Computed properties of Pb2ZnSnS4 (R-3m)

This crystal was derived from Pb2CdSnSe4 (R-3m; itself made from Pb3CdSe4 by substitution) by replacing Se by S, then replacing Cd by Zn.

Structure relaxed by HSE06 in our DFT code. Also run on that structure: TM (VASP). Relaxed separately: r2SCAN (our DFT code) and the machine-learned potential PET-OMAD-S.

Computing times, on virtual CPUs of a shared AMD EPYC server
Method | k-points | One run
HSE06 (our DFT code) | 10×10×10 | 45 s on 16 CPUs
r2SCAN (our DFT code) | 11×11×11 | 2.2 min on 1 CPU
TM (VASP) | 11×11×11 | not given
PET-OMAD-S | n/a | under 1 s on 1 CPU
One run is the wall time to compute the 8-atom cell from scratch, at fixed geometry with those k-points, plus any analysis of its bands, orbitals and charges, which differs between methods.

A machine-learned potential finds that this structure, once disturbed, distorts and gains at least 41 meV per atom. Spin-orbit coupling is left out of the properties listed below, though the crystal holds Pb. The formation energy's elemental references include the S8 molecule. TM is Tao and Mo's meta-GGA, which comes from an expansion of the density matrix. TM typically makes a semiconductor's gap 1.0 eV too narrow. The density of states is a broadened average over interpolated bands, and can be 20% or more from the value at the Fermi level itself.

Band gap (eV): HSE06 gives 0.37, r2SCAN gives 0.16, TM gives 0.00
Formation energy (eV/atom): HSE06 gives −0.482, r2SCAN gives −0.563, PET-OMAD-S gives −0.496
Volume per atom (Å³): HSE06 gives 23.29, r2SCAN gives 23.28, PET-OMAD-S gives 22.36
Bulk modulus (GPa): PET-OMAD-S gives 62
Density of states at E_F (states/eV per atom): TM gives 0.03
Shear modulus (GPa): PET-OMAD-S gives 12
Highest phonon at Γ (cm⁻¹): PET-OMAD-S gives 249

In HSE06 the gap is indirect.

At 0 K, PBEsol in our DFT code finds no imaginary vibration at the zone centre.

The crystal is trigonal (R-3m). Its primitive cell in extended XYZ format, in Å:
8
Lattice="2.0103 3.482 0 -2.0103 3.482 0 0 -2.3213 13.3096" pbc="T T T"
S 0 4.643 8.358
S 0 2.321 12.007
S 0 2.321 1.302
S 0 0 4.951
Zn 0 0 0
Sn 0 2.321 6.655
Pb 0 4.643 3.138
Pb 0 0 10.171